Relaxed structures: Nb5Si3

In Nb5Si3, one Nb atom in 20 (site 3 of 3) was replaced by Zn or Y. All runs used one cell of 32 atoms, in which the atoms and the lattice relaxed.

Zn substituting for Nb (site 3 of 3) in Nb5Si3 (Fmmm), 1 in 20, relaxed in r2SCAN:
32
Lattice="-3.3029 -3.2926 -5.9379 -3.2926 -3.3029 5.9379 -6.5756 6.5756 -0.0115" pbc="T T T"
Nb -4.391 -1.075 -4.192
Nb -8.792 1.12 -4.219
Si -3.302 -3.283 -2.986
Si -6.601 -0.004 -2.999
Nb -5.458 -2.185 -1.758
Nb -8.799 -1.094 -1.781
Nb -2.222 -1.076 -1.764
Nb -10.98 1.087 -1.799
Nb -4.413 1.116 -1.777
Nb -7.673 2.191 -1.793
Si -5.752 -4.142 -0.018
Nb -3.309 -3.276 -0.028
Si -7.448 -2.446 -0.035
Si -10.737 -0.846 -0.037
Si -4.167 -0.804 0.031
Nb -6.608 0.001 -0.033
Si -9.047 0.843 -0.037
Si -2.493 0.87 0.031
Si -7.412 4.114 -0.05
Si -5.687 2.389 0.081
Nb -5.516 -2.21 1.746
Nb -8.801 -1.092 1.745
Nb -2.169 -1.129 1.731
Nb -10.987 1.094 1.738
Nb -7.71 2.191 1.719
Zn -4.117 0.819 2.168
Si -6.586 0 2.939
Si -3.308 -3.299 2.952
Nb -8.781 1.072 4.145
Nb -4.405 -1.142 4.18
Nb -3.314 -3.291 5.91
Nb -6.592 0.007 5.905

Zn substituting for Nb (site 3 of 3) in Nb5Si3 (Fmmm), 1 in 20, relaxed in PBEsol:
32
Lattice="-3.2833 -3.2766 -5.896 -3.2766 -3.2833 5.896 -6.538 6.538 -0.0074" pbc="T T T"
Nb -4.358 -1.067 -4.155
Nb -8.745 1.112 -4.178
Si -3.282 -3.265 -2.962
Si -6.561 -0.004 -2.979
Nb -5.431 -2.176 -1.751
Nb -8.754 -1.086 -1.777
Nb -2.214 -1.066 -1.754
Nb -10.916 1.076 -1.788
Nb -4.386 1.106 -1.768
Nb -7.623 2.179 -1.779
Si -5.715 -4.125 -0.019
Nb -3.291 -3.258 -0.025
Si -7.411 -2.429 -0.035
Si -10.682 -0.848 -0.036
Si -4.149 -0.806 0.033
Nb -6.573 -0.002 -0.031
Si -8.992 0.842 -0.036
Si -2.474 0.869 0.033
Si -7.372 4.092 -0.045
Si -5.642 2.362 0.097
Nb -5.49 -2.205 1.741
Nb -8.755 -1.085 1.738
Nb -2.159 -1.121 1.724
Nb -10.922 1.082 1.737
Nb -7.668 2.182 1.718
Zn -4.104 0.824 2.137
Si -3.292 -3.281 2.934
Si -6.553 -0.002 2.917
Nb -4.381 -1.132 4.145
Nb -8.735 1.059 4.117
Nb -3.298 -3.272 5.871
Nb -6.555 0.01 5.865

Y substituting for Nb (site 3 of 3) in Nb5Si3 (Fmmm), 1 in 20, relaxed in r2SCAN:
32
Lattice="-3.2983 -3.3247 -5.9925 -3.3247 -3.2983 5.9925 -6.6147 6.6147 0.0293" pbc="T T T"
Nb -4.392 -1.103 -4.209
Nb -8.817 1.093 -4.202
Si -3.312 -3.322 -3.013
Si -6.584 0.049 -2.932
Nb -5.475 -2.219 -1.759
Nb -2.195 -1.116 -1.802
Nb -11.031 1.096 -1.751
Nb -4.415 1.103 -1.754
Nb -7.733 2.21 -1.763
Nb -8.871 -1.064 -1.684
Si -5.769 -4.166 0.004
Si -7.469 -2.466 -0.01
Si -4.151 -0.876 -0.02
Si -10.791 -0.85 0.035
Nb -6.636 -0.008 -0.011
Si -2.435 0.839 -0.02
Si -9.085 0.857 0.035
Si -5.779 2.467 -0.001
Nb -9.926 3.299 0.013
Si -7.463 4.151 0.002
Nb -2.158 -1.153 1.744
Nb -5.534 -2.218 1.784
Nb -8.832 -1.103 1.789
Nb -11.035 1.1 1.805
Nb -7.729 2.207 1.791
Y -4.387 1.076 1.891
Si -3.314 -3.298 2.98
Si -6.685 -0.026 3.06
Nb -4.417 -1.134 4.234
Nb -8.847 1.123 4.23
Nb -6.628 0.026 5.981
Nb -9.935 3.317 6.006

Y substituting for Nb (site 3 of 3) in Nb5Si3 (Fmmm), 1 in 20, relaxed in PBEsol:
32
Lattice="-3.2786 -3.3054 -5.9498 -3.3054 -3.2786 5.9498 -6.5758 6.5758 0.0298" pbc="T T T"
Nb -4.363 -1.093 -4.172
Nb -8.769 1.084 -4.164
Si -3.292 -3.302 -2.991
Si -6.545 0.049 -2.915
Nb -5.446 -2.208 -1.752
Nb -2.187 -1.105 -1.793
Nb -7.684 2.2 -1.755
Nb -8.822 -1.054 -1.686
Nb -10.963 1.088 -1.743
Nb -4.384 1.092 -1.747
Si -5.73 -4.146 0.005
Si -7.43 -2.446 -0.011
Si -10.733 -0.851 0.035
Si -4.133 -0.875 -0.016
Nb -6.596 -0.008 -0.01
Si -2.417 0.841 -0.016
Si -9.025 0.857 0.035
Si -5.739 2.447 0.001
Nb -9.868 3.28 0.014
Si -7.423 4.131 0.003
Nb -2.149 -1.143 1.738
Nb -5.505 -2.208 1.778
Nb -8.783 -1.093 1.779
Nb -10.966 1.09 1.799
Nb -7.682 2.199 1.786
Y -4.359 1.067 1.881
Si -3.296 -3.279 2.959
Si -6.646 -0.026 3.035
Nb -4.389 -1.125 4.198
Nb -8.797 1.113 4.195
Nb -6.589 0.025 5.939
Nb -9.877 3.297 5.964
